LuNiCuZn (R3m)

LuNiCuZn was derived from YNiCuZn (R3m) by replacing Y by Lu.

r2SCAN: meta-GGA DFT, gave the structure
HSE06: hybrid DFT, relaxed for itself

Computing times, on virtual CPUs of a shared AMD EPYC server
Method | k-points | One run
r2SCAN | 10×10×10 | 82 s on 1 CPU
r2SCAN+rVV10 | 10×10×10 | 66 s on 1 CPU
HSE06 | 8×8×8 | 78 s on 4 CPUs
One run is the wall time to compute the 4-atom cell from scratch, at fixed geometry with those k-points, plus any analysis of its bands, orbitals and charges, which differs between methods.

The properties listed below are for a state with no moment on Ni. The plasma energy is the unscreened one, from the bands' slopes on the Fermi surface, which was sampled on a fine grid of its own, and not on the k-mesh. It is not the plasmon's energy, which is shifted by transitions between bands. Among metals that have been measured, Drude fits to optical data mostly come within 10% of such values for simple and noble metals. They are up to about 40% lower for transition metals and their compounds, and lower still for strongly correlated ones. The mean over directions is a root mean square, and can be far from the value in any one direction: here the values in the basal plane and along c differ by a factor of up to 1.5. The resistivity is only the part that phonons cause in a perfect, ordered crystal, by the Boltzmann equation with harmonic phonons and no thermal expansion. In tests, half of 74 compounds measured 1.1 to 2 times r2SCAN's value, or 1.2 to 2.1 times PBEsol's, in part from their defects. A quarter measured more, carbides often several times as much, and a few about a third less than was computed. The mean over directions is the inverse of the mean conductivity, and is near a polycrystal's value. HSE06 tends to make a metal's bands too wide and its moments too large, so a GGA is often nearer to measurement.

The crystal is trigonal (R3m). Its primitive cell in extended XYZ format, in Å:
4
Lattice="2.0686 1.1943 4.3067 -2.0686 1.1943 4.3067 0 -2.3886 4.3067" pbc="T T T"
Ni 0 0 10.247
Cu 0 0 2.686
Zn 0 0 6.354
Lu 0 0 12.92

At 0 K, r2SCAN finds no imaginary vibration in a supercell of 256 atoms.

Property | Method and value
Formation energy (eV/atom) | r2SCAN gives −0.302, HSE06 gives −0.298
Volume per atom (Å³) | r2SCAN gives 15.96, HSE06 gives 16.48
Resistivity from phonons at 300 K (mean over directions), in μΩ cm | r2SCAN gives 12.3
Drude plasma energy (mean over directions), in eV | r2SCAN gives 6.05

It has no band gap in r2SCAN. It has none in HSE06 either.